Relaxed structures: LaAs

Films of LaAs were cut with (001) or (110) faces. Each has the bulk's composition, and bare surfaces. The in-plane lattice was held at the bulk's, and all atoms relaxed.

The (001) surface of LaAs (Fm-3m), 9.3 Å film, relaxed in PBE (VASP):
6
Lattice="4.3787 0 0 0 4.3787 0 0 0 19.1929" pbc="T T F"
As 0 0 6.521
La 2.189 2.189 6.591
La 0 0 9.596
As 2.189 2.189 9.596
La 2.189 2.189 12.602
As 0 0 12.672

The (001) surface of LaAs (Fm-3m), 9.3 Å film, relaxed in PBE+D3(BJ) (CP2K):
6
Lattice="4.3384 0 0 0 4.3384 0 0 0 19.1929" pbc="T T F"
As 0 0 6.527
La 2.169 2.169 6.605
La 0 0 9.596
As 2.169 2.169 9.596
La 2.169 2.169 12.588
As 0 0 12.666

The (110) surface of LaAs (Fm-3m), 10.9 Å film, relaxed in PBE (VASP):
10
Lattice="4.3787 0 0 0 6.1925 0 0 0 21.7582" pbc="T T F"
As 2.189 0 6.545
La 2.189 3.096 6.662
La 0 0 8.647
As 0 3.096 8.65
As 2.189 0 10.879
La 2.189 3.096 10.879
La 0 0 13.112
As 0 3.096 13.108
La 2.189 3.096 15.096
As 2.189 0 15.213

The (110) surface of LaAs (Fm-3m), 10.9 Å film, relaxed in PBE+D3(BJ) (CP2K):
10
Lattice="4.3384 0 0 0 6.1354 0 0 0 21.7582" pbc="T T F"
As 2.169 0 6.535
La 2.169 3.068 6.679
La 0 0 8.67
As 0 3.068 8.676
As 2.169 0 10.879
La 2.169 3.068 10.879
La 0 0 13.088
As 0 3.068 13.082
La 2.169 3.068 15.079
As 2.169 0 15.223
